Hexagonal Nb2MoVS8 from first principles

The starting structure is that of MoS2 (P6_3/mmc), with 1/2 of the Mo replaced by Nb and 1/4 of the Mo replaced by V in one ordered arrangement.

Method
Our DFT code relaxed the cell in r2SCAN+D3(BJ), with our DFT code's soft PAW datasets, plane waves to 500 eV, Gaussian smearing of 0.1 eV. A copy was also relaxed with rVV10 (our DFT code).

Computing times, on virtual CPUs of a shared AMD EPYC server
Method | k-points | One run
r2SCAN+D3(BJ) (our DFT code) | 11×11×1 | 64 s on 2 CPUs
r2SCAN+D3(BJ) (VASP) | 11×11×1 | not given
rVV10 (our DFT code) | 11×11×1 | 93 s on 1 CPU
r2SCAN (our DFT code) | 11×11×1 | 87 s on 1 CPU
HSE12s (our DFT code) | 6×6×1 | 1.8 min on 2 CPUs
HSE06+D3(BJ) (our DFT code) | 10×10×1 | 1.8 min on 6 CPUs
PBEsol+DMFT (w2dynamics) | 12×12×2 | not given
One run is the wall time to compute the 12-atom cell from scratch, at fixed geometry with those k-points, plus any analysis of its bands, orbitals and charges, which differs between methods. DMFT's k-points and times are for primitive cells, which can have fewer atoms, and one run covers its bands and all the iterations of its loop.

r2SCAN+D3(BJ) tends to overstate a metal's moments. The formation energy's elemental references include the S8 molecule. The density of states is a broadened average over interpolated bands, and can be 20% or more from the value at the Fermi level itself. Bulk Nb2MoVS8 was computed with parallel spins. At its relaxed geometry under rVV10, the lower of two antiparallel starts ends within 15 meV per magnetic atom, so the true order is left open. That test may not hold for r2SCAN+D3(BJ), which finds much larger moments.

Structure
data_Nb2MoVS8
_symmetry_space_group_name_H-M 'P-6m2'
_symmetry_Int_Tables_number 187
_cell_length_a 3.257
_cell_length_b 3.257
_cell_length_c 24.38
_cell_angle_alpha 90
_cell_angle_beta 90
_cell_angle_gamma 120
loop_
_atom_site_label
_atom_site_fract_x
_atom_site_fract_y
_atom_site_fract_z
S1 0.3333 0.6667 0.1865
S2 0.6667 0.3333 0.0625
S3 0.3333 0.6667 0.3164
S4 0.6667 0.3333 0.4403
V1 0.3333 0.6667 0.5
Nb1 0.6667 0.3333 0.2515
Mo1 0.3333 0.6667 0

Properties
Formation energy (eV/atom): r2SCAN+D3(BJ) gives −1.172, rVV10 gives −1.057
Bulk modulus (GPa): rVV10 gives 52
Density of states within 0.4 eV of E_F (states/eV per atom): r2SCAN+D3(BJ) gives 0.27, rVV10 gives 0.48
Shear modulus (GPa): rVV10 gives 25

Stability
At 0 K, rVV10 finds no imaginary vibration at the zone centre.